Relaxed structures: TaMoS3Te

In TaMoS3Te, every Mo atom was replaced by Zr, W or Re. Each began in the structure of TaMoS3Te, and the atoms and the lattice relaxed within its symmetry.

TaZrS3Te (P3m1), held on the lattice of TaMoS3Te, relaxed in PBE+D3(BJ):
{"group": "P3m1", "cell": {"a": 3.313, "c": 12.327}, "sites": [["S", "1a", 0, 0, 0.6344], ["S", "1a", 0, 0, 0.8855], ["S", "1c", "2/3", "1/3", 0.0941], ["Ta", "1c", "2/3", "1/3", 0.761], ["Te", "1c", "2/3", "1/3", 0.4044], ["Zr", "1a", 0, 0, 0.2206]]}
